Relaxed structures: Cd2HgSe2Te

In Cd2HgSe2Te, one Te atom in 4 was replaced by S or Sb. All runs used one cell of 24 atoms, in which the atoms and the lattice relaxed.

Cd2HgSe2Te (P3m1), relaxed in SG4 (VASP):
{"group": "P3m1", "cell": {"a": 4.413, "c": 10.798}, "sites": [["Cd", "1a", 0, 0, 0.0147], ["Cd", "1c", "2/3", "1/3", 0.334], ["Hg", "1b", "1/3", "2/3", 0.6522], ["Se", "1b", "1/3", "2/3", 0.4072], ["Se", "1c", "2/3", "1/3", 0.0884], ["Te", "1a", 0, 0, 0.7535]]}

S substituting for Te in Cd2HgSe2Te (P3m1), 1 in 4, relaxed in r2SCAN (our DFT code):
{"group": "P3m1", "cell": {"a": 8.813, "c": 10.774}, "sites": [["Cd", "1a", 0, 0, 0.9876], ["Cd", "1b", "1/3", "2/3", 0.3431], ["Cd", "3d", 0.3266, 0.1633, 0.3308], ["Cd", "3d", 0.5003, 0.0006, 0.0164], ["Hg", "1c", "2/3", "1/3", 0.6408], ["Hg", "3d", 0.1586, 0.3173, 0.6642], ["S", "1a", 0, 0, 0.7491], ["Se", "1b", "1/3", "2/3", 0.0945], ["Se", "1c", "2/3", "1/3", 0.3961], ["Se", "3d", 0.1651, 0.3303, 0.4143], ["Se", "3d", 0.326, 0.163, 0.0836], ["Te", "3d", 0.5017, 0.0033, 0.7536]]}

S substituting for Te in Cd2HgSe2Te (P3m1), 1 in 4, relaxed in PBEsol (our DFT code):
{"group": "P3m1", "cell": {"a": 8.735, "c": 10.69}, "sites": [["Cd", "1a", 0, 0, 0.9879], ["Cd", "1b", "1/3", "2/3", 0.3428], ["Cd", "3d", 0.3271, 0.1636, 0.3305], ["Cd", "3d", 0.5003, 0.0005, 0.0164], ["Hg", "1c", "2/3", "1/3", 0.642], ["Hg", "3d", 0.1579, 0.3159, 0.6633], ["S", "1a", 0, 0, 0.7493], ["Se", "1b", "1/3", "2/3", 0.0945], ["Se", "1c", "2/3", "1/3", 0.3972], ["Se", "3d", 0.1651, 0.3302, 0.4145], ["Se", "3d", 0.3261, 0.163, 0.0835], ["Te", "3d", 0.5012, 0.0025, 0.7539]]}

S substituting for Te in Cd2HgSe2Te (P3m1), 1 in 4, relaxed in SG4 (VASP):
{"group": "P3m1", "cell": {"a": 8.746, "c": 10.702}, "sites": [["Cd", "1a", 0, 0, 0.9871], ["Cd", "1b", "1/3", "2/3", 0.3425], ["Cd", "3d", 0.3264, 0.1632, 0.3306], ["Cd", "3d", 0.5004, 0.0009, 0.0166], ["Hg", "1c", "2/3", "1/3", 0.6406], ["Hg", "3d", 0.1583, 0.3166, 0.664], ["S", "1a", 0, 0, 0.7486], ["Se", "1b", "1/3", "2/3", 0.0941], ["Se", "1c", "2/3", "1/3", 0.3962], ["Se", "3d", 0.1653, 0.3305, 0.415], ["Se", "3d", 0.3257, 0.1628, 0.0834], ["Te", "3d", 0.5017, 0.0033, 0.754]]}

Sb substituting for Te in Cd2HgSe2Te (P3m1), 1 in 4, spin-polarized, relaxed in r2SCAN (our DFT code):
{"group": "P3m1", "cell": {"a": 8.829, "c": 10.962}, "sites": [["Cd", "1a", 0, 0, 0.0237], ["Cd", "1b", "1/3", "2/3", 0.332], ["Cd", "3d", 0.001, 0.5005, 0.0099], ["Cd", "3d", 0.342, 0.171, 0.3336], ["Hg", "1c", "2/3", "1/3", 0.6751], ["Hg", "3d", 0.1536, 0.3073, 0.644], ["Sb", "1a", 0, 0, 0.7668], ["Se", "1b", "1/3", "2/3", 0.0886], ["Se", "1c", "2/3", "1/3", 0.4212], ["Se", "3d", 0.1664, 0.3328, 0.403], ["Se", "3d", 0.3376, 0.1688, 0.0904], ["Te", "3d", 0.0125, 0.5063, 0.7499]]}

Sb substituting for Te in Cd2HgSe2Te (P3m1), 1 in 4, spin-polarized, relaxed in PBEsol (our DFT code):
{"group": "P3m1", "cell": {"a": 8.745, "c": 10.893}, "sites": [["Cd", "1a", 0, 0, 0.0215], ["Cd", "1b", "1/3", "2/3", 0.3309], ["Cd", "3d", 0.0003, 0.5002, 0.0109], ["Cd", "3d", 0.3401, 0.1701, 0.3333], ["Hg", "1c", "2/3", "1/3", 0.6683], ["Hg", "3d", 0.156, 0.312, 0.6447], ["Sb", "1a", 0, 0, 0.7659], ["Se", "1b", "1/3", "2/3", 0.0882], ["Se", "1c", "2/3", "1/3", 0.4196], ["Se", "3d", 0.1666, 0.3332, 0.4042], ["Se", "3d", 0.3369, 0.1684, 0.0907], ["Te", "3d", 0.0108, 0.5054, 0.7513]]}
